Relaxed structures: Sc2S3

A uniaxial stress strained Sc2S3 along [010]. Positive strain is tensile. The atoms and the rest of the lattice relaxed, so that the only stress is the imposed one.

Sc2S3 (C2/m), relaxed in r2SCAN (our DFT code):
{"group": "C2/m", "cell": {"a": 13.833, "b": 3.72, "c": 8.606, "beta": 105.28}, "sites": [["S", "4i", 0.0238, 0.5, 0.3083], ["S", "4i", 0.1476, 0, 0.0303], ["S", "4i", 0.2092, 0, 0.6462], ["Sc", "4i", 0.1428, 0, 0.331], ["Sc", "4i", 0.1583, 0.5, 0.8382]]}

Sc2S3 (C2/m), relaxed in WC (Quantum ESPRESSO):
{"group": "C2/m", "cell": {"a": 13.633, "b": 3.674, "c": 8.542, "beta": 104.99}, "sites": [["S", "4i", 0.0224, 0.5, 0.3134], ["S", "4i", 0.1454, 0, 0.0314], ["S", "4i", 0.2095, 0, 0.6471], ["Sc", "4i", 0.143, 0, 0.3327], ["Sc", "4i", 0.1592, 0.5, 0.8393]]}

Sc2S3 (C2/m), relaxed in LDA (CP2K):
{"group": "C2/m", "cell": {"a": 13.389, "b": 3.628, "c": 8.468, "beta": 104.68}, "sites": [["S", "4i", 0.0214, 0.5, 0.3167], ["S", "4i", 0.1437, 0, 0.0321], ["S", "4i", 0.2091, 0, 0.6475], ["Sc", "4i", 0.1432, 0, 0.334], ["Sc", "4i", 0.1598, 0.5, 0.8411]]}

Sc2S3 (C2/m), -0.75% uniaxial strain along [010], relaxed in r2SCAN (our DFT code):
{"group": "C2/m", "cell": {"a": 13.85, "b": 3.692, "c": 8.626, "beta": 105.25}, "sites": [["S", "4i", 0.0234, 0.5, 0.3087], ["S", "4i", 0.1476, 0, 0.0308], ["S", "4i", 0.2091, 0, 0.646], ["Sc", "4i", 0.1429, 0, 0.3309], ["Sc", "4i", 0.1585, 0.5, 0.8382]]}

Sc2S3 (C2/m), -0.75% uniaxial strain along [010], relaxed in PBEsol (our DFT code):
{"group": "C2/m", "cell": {"a": 13.648, "b": 3.643, "c": 8.557, "beta": 104.97}, "sites": [["S", "4i", 0.022, 0.5, 0.3129], ["S", "4i", 0.1457, 0, 0.032], ["S", "4i", 0.2095, 0, 0.6468], ["Sc", "4i", 0.1433, 0, 0.3327], ["Sc", "4i", 0.1595, 0.5, 0.8394]]}

Sc2S3 (C2/m), -0.75% uniaxial strain along [010], relaxed in WC (Quantum ESPRESSO):
{"group": "C2/m", "cell": {"a": 13.649, "b": 3.647, "c": 8.562, "beta": 104.95}, "sites": [["S", "4i", 0.0219, 0.5, 0.3138], ["S", "4i", 0.1454, 0, 0.032], ["S", "4i", 0.2094, 0, 0.6468], ["Sc", "4i", 0.1431, 0, 0.3327], ["Sc", "4i", 0.1594, 0.5, 0.8394]]}

Sc2S3 (C2/m), -0.75% uniaxial strain along [010], relaxed in LDA (CP2K):
{"group": "C2/m", "cell": {"a": 13.405, "b": 3.6, "c": 8.488, "beta": 104.66}, "sites": [["S", "4i", 0.0209, 0.5, 0.3171], ["S", "4i", 0.1437, 0, 0.0328], ["S", "4i", 0.2089, 0, 0.6471], ["Sc", "4i", 0.1433, 0, 0.334], ["Sc", "4i", 0.16, 0.5, 0.8411]]}

Sc2S3 (C2/m), -1.5% uniaxial strain along [010], relaxed in r2SCAN (our DFT code):
{"group": "C2/m", "cell": {"a": 13.866, "b": 3.664, "c": 8.645, "beta": 105.2}, "sites": [["S", "4i", 0.0229, 0.5, 0.309], ["S", "4i", 0.1476, 0, 0.0314], ["S", "4i", 0.2091, 0, 0.6457], ["Sc", "4i", 0.143, 0, 0.331], ["Sc", "4i", 0.1587, 0.5, 0.8382]]}

Sc2S3 (C2/m), -1.5% uniaxial strain along [010], relaxed in PBEsol (our DFT code):
{"group": "C2/m", "cell": {"a": 13.664, "b": 3.615, "c": 8.577, "beta": 104.94}, "sites": [["S", "4i", 0.0215, 0.5, 0.3132], ["S", "4i", 0.1457, 0, 0.0326], ["S", "4i", 0.2093, 0, 0.6464], ["Sc", "4i", 0.1434, 0, 0.3327], ["Sc", "4i", 0.1597, 0.5, 0.8394]]}

Sc2S3 (C2/m), -1.5% uniaxial strain along [010], relaxed in WC (Quantum ESPRESSO):
{"group": "C2/m", "cell": {"a": 13.665, "b": 3.619, "c": 8.582, "beta": 104.91}, "sites": [["S", "4i", 0.0214, 0.5, 0.3141], ["S", "4i", 0.1454, 0, 0.0326], ["S", "4i", 0.2092, 0, 0.6464], ["Sc", "4i", 0.1432, 0, 0.3327], ["Sc", "4i", 0.1595, 0.5, 0.8394]]}

Sc2S3 (C2/m), -1.5% uniaxial strain along [010], relaxed in LDA (CP2K):
{"group": "C2/m", "cell": {"a": 13.42, "b": 3.573, "c": 8.508, "beta": 104.62}, "sites": [["S", "4i", 0.0204, 0.5, 0.3174], ["S", "4i", 0.1436, 0, 0.0334], ["S", "4i", 0.2088, 0, 0.6468], ["Sc", "4i", 0.1434, 0, 0.334], ["Sc", "4i", 0.1601, 0.5, 0.8411]]}

Sc2S3 (C2/m), -2.25% uniaxial strain along [010], relaxed in r2SCAN (our DFT code):
{"group": "C2/m", "cell": {"a": 13.883, "b": 3.636, "c": 8.664, "beta": 105.17}, "sites": [["S", "4i", 0.0224, 0.5, 0.3093], ["S", "4i", 0.1475, 0, 0.0319], ["S", "4i", 0.2091, 0, 0.6455], ["Sc", "4i", 0.1431, 0, 0.3309], ["Sc", "4i", 0.1588, 0.5, 0.8382]]}

Sc2S3 (C2/m), -2.25% uniaxial strain along [010], relaxed in PBEsol (our DFT code):
{"group": "C2/m", "cell": {"a": 13.68, "b": 3.588, "c": 8.597, "beta": 104.9}, "sites": [["S", "4i", 0.021, 0.5, 0.3135], ["S", "4i", 0.1457, 0, 0.0332], ["S", "4i", 0.2092, 0, 0.6461], ["Sc", "4i", 0.1434, 0, 0.3327], ["Sc", "4i", 0.1598, 0.5, 0.8395]]}

Sc2S3 (C2/m), -2.25% uniaxial strain along [010], relaxed in WC (Quantum ESPRESSO):
{"group": "C2/m", "cell": {"a": 13.684, "b": 3.591, "c": 8.601, "beta": 104.87}, "sites": [["S", "4i", 0.0209, 0.5, 0.3142], ["S", "4i", 0.1454, 0, 0.0333], ["S", "4i", 0.2091, 0, 0.646], ["Sc", "4i", 0.1433, 0, 0.3327], ["Sc", "4i", 0.1597, 0.5, 0.8395]]}

Sc2S3 (C2/m), -2.25% uniaxial strain along [010], relaxed in LDA (CP2K):
{"group": "C2/m", "cell": {"a": 13.437, "b": 3.546, "c": 8.528, "beta": 104.61}, "sites": [["S", "4i", 0.0199, 0.5, 0.3178], ["S", "4i", 0.1436, 0, 0.034], ["S", "4i", 0.2086, 0, 0.6464], ["Sc", "4i", 0.1435, 0, 0.334], ["Sc", "4i", 0.1603, 0.5, 0.8412]]}

Sc2S3 (C2/m), -2.25% uniaxial strain along [010], other dimensions held, relaxed in r2SCAN (our DFT code):
{"group": "C2/m", "cell": {"a": 13.834, "b": 3.636, "c": 8.605, "beta": 105.28}, "sites": [["S", "4i", 0.0223, 0.5, 0.3107], ["S", "4i", 0.1468, 0, 0.0313], ["S", "4i", 0.2092, 0, 0.6456], ["Sc", "4i", 0.1427, 0, 0.3308], ["Sc", "4i", 0.1589, 0.5, 0.8377]]}

Sc2S3 (C2/m), -2.25% uniaxial strain along [010], other dimensions held, relaxed in PBEsol (our DFT code):
{"group": "C2/m", "cell": {"a": 13.632, "b": 3.588, "c": 8.537, "beta": 105.01}, "sites": [["S", "4i", 0.0208, 0.5, 0.3154], ["S", "4i", 0.1448, 0, 0.0325], ["S", "4i", 0.2095, 0, 0.6463], ["Sc", "4i", 0.143, 0, 0.3325], ["Sc", "4i", 0.16, 0.5, 0.8389]]}

Sc2S3 (C2/m), -2.25% uniaxial strain along [010], other dimensions held, relaxed in WC (Quantum ESPRESSO):
{"group": "C2/m", "cell": {"a": 13.633, "b": 3.591, "c": 8.542, "beta": 104.99}, "sites": [["S", "4i", 0.0207, 0.5, 0.3162], ["S", "4i", 0.1445, 0, 0.0325], ["S", "4i", 0.2094, 0, 0.6463], ["Sc", "4i", 0.1428, 0, 0.3326], ["Sc", "4i", 0.1598, 0.5, 0.839]]}

Sc2S3 (C2/m), -2.25% uniaxial strain along [010], other dimensions held, relaxed in LDA (CP2K):
{"group": "C2/m", "cell": {"a": 13.389, "b": 3.546, "c": 8.468, "beta": 104.68}, "sites": [["S", "4i", 0.0197, 0.5, 0.3194], ["S", "4i", 0.1427, 0, 0.0333], ["S", "4i", 0.2089, 0, 0.6466], ["Sc", "4i", 0.143, 0, 0.3339], ["Sc", "4i", 0.1604, 0.5, 0.8408]]}
